Computed properties of Ge3C5 (P1)

This crystal was modelled from Si (Ia-3) by replacing 37.5% of the Si by Ge in an ordered pattern, then replacing Si by C.

PBEsol: plane-wave DFT (our DFT code), gave the structure
MACE-MPA-0: machine-learned potential, relaxed for itself
r2SCAN: meta-GGA DFT (our DFT code), relaxed for itself

Computing times, on virtual CPUs of a shared AMD EPYC server
Method | k-points | One run
PBEsol (our DFT code) | 8×8×8 | 95 s on 1 CPU
MS-PBEl (VASP) | 8×8×8 | not given
r2SCAN (our DFT code) | 8×8×8 | 85 s on 1 CPU
HSE06 (our DFT code) | 7×7×7 | 87 s on 4 CPUs
HISS+SOC (our DFT code) | 7×7×7 | 2.7 min on 16 CPUs
MACE-MPA-0 | n/a | under 1 s on 1 CPU
One run is the wall time to compute the 8-atom cell from scratch, at fixed geometry with those k-points, plus any analysis of its bands, orbitals and charges, which differs between methods.

An atom moved by 0.8 Å as the cell relaxed, so its bonds may not be those that it was built with. The cell's proportions changed by 48% as it relaxed. The formation energy's elemental references include diamond-cubic C.

Triclinic, P1 (No. 1), with a = 4.220 Å, b = 4.549 Å, c = 5.477 Å, α = 102.4°, β = 106.3°, γ = 105.4°
C (0.315, 0.797, 0.844), (0.036, 0.594, 0.914), (0.099, 0.459, 0.118), (0.700, 0.892, 0.383), (0.471, 0.546, 0.304)
Ge (0.665, 0.178, 0.163), (0.166, 0.008, 0.591), (0.548, 0.526, 0.683)

At 0 K, PBEsol finds no imaginary vibration at the zone centre. In PBEsol it is unstable against its elements.

Property | Method and value
Band gap (eV) | PBEsol gives 0.00, r2SCAN gives 0.23
Formation energy (eV/atom) | PBEsol gives 0.766, MACE-MPA-0 gives 0.751, r2SCAN gives 0.758
Volume per atom (Å³) | PBEsol gives 11.55, MACE-MPA-0 gives 11.90, r2SCAN gives 11.68
Bulk modulus (GPa) | PBEsol gives 135, MACE-MPA-0 gives 99, r2SCAN gives 140

It has no band gap in PBEsol, and the states at the Fermi level are mainly C p and Ge p. The tight-binding model GFN1-xTB has no result, as it relaxes the crystal to another structure.